Relaxed structures: ZrTi3O8

Films of ZrTi3O8 were cut with (010) or (100) faces. Each has the bulk's composition, and bare surfaces. Indices refer to the conventional cell of the ordered crystal (Cmmm). On the tetragonal axes of the simpler crystal in which Ti and Zr aren't told apart, (010) is of the type {110} and (100) is of the type {110}. The in-plane lattice was held at the bulk's, and all atoms relaxed.

The (010) surface of ZrTi3O8 (Cmmm), 9.8 Å film, relaxed in LDA:
36
Lattice="6.4943 0 0 0 6.0026 0 0 0 22.1031" pbc="T T F"
O 3.247 0 6.589
O 3.247 3.001 6.589
Ti 3.247 1.516 7.633
O 1.24 1.603 7.61
O 5.255 1.603 7.61
O 1.24 4.4 7.61
O 5.255 4.4 7.61
Ti 3.247 4.487 7.633
Zr 0 0 7.845
Ti 0 3.001 7.964
O 3.247 0 9.017
O 3.247 3.001 9.121
O 0 0 9.809
O 0 3.001 9.782
Zr 3.247 0 11.052
Ti 0 1.511 11.052
O 1.889 1.579 11.052
O 4.605 1.579 11.052
Ti 3.247 3.001 11.052
O 1.889 4.424 11.052
O 4.605 4.424 11.052
Ti 0 4.492 11.052
O 0 0 12.294
O 0 3.001 12.321
O 3.247 3.001 12.982
O 3.247 0 13.086
Ti 0 3.001 14.139
Zr 0 0 14.259
Ti 3.247 1.516 14.47
O 1.24 1.603 14.493
O 5.255 1.603 14.493
O 1.24 4.4 14.493
O 5.255 4.4 14.493
Ti 3.247 4.487 14.47
O 3.247 0 15.514
O 3.247 3.001 15.514

The (100) surface of ZrTi3O8 (Cmmm), 9.7 Å film, relaxed in LDA:
36
Lattice="6.0026 0 0 0 6.5486 0 0 0 22.1022" pbc="T T F"
O 1.598 0 6.549
O 4.405 0 6.549
Ti 3.001 0 7.633
O 3.001 2.073 7.643
O 3.001 4.476 7.643
Zr 0 0 7.713
O 0 2.104 7.659
O 0 4.445 7.659
Ti 1.532 3.274 7.917
Ti 4.471 3.274 7.917
O 1.574 0 9.154
O 4.428 0 9.154
O 1.581 3.274 9.728
O 4.422 3.274 9.728
Ti 1.518 0 11.051
Ti 4.485 0 11.051
O 0 1.255 11.051
O 3.001 1.359 11.051
Zr 0 3.274 11.051
Ti 3.001 3.274 11.051
O 3.001 5.19 11.051
O 0 5.294 11.051
O 1.581 3.274 12.374
O 4.422 3.274 12.374
O 1.574 0 12.949
O 4.428 0 12.949
Ti 1.532 3.274 14.186
Ti 4.471 3.274 14.186
Zr 0 0 14.389
O 0 2.104 14.443
O 0 4.445 14.443
Ti 3.001 0 14.469
O 3.001 2.073 14.459
O 3.001 4.476 14.459
O 1.598 0 15.553
O 4.405 0 15.553
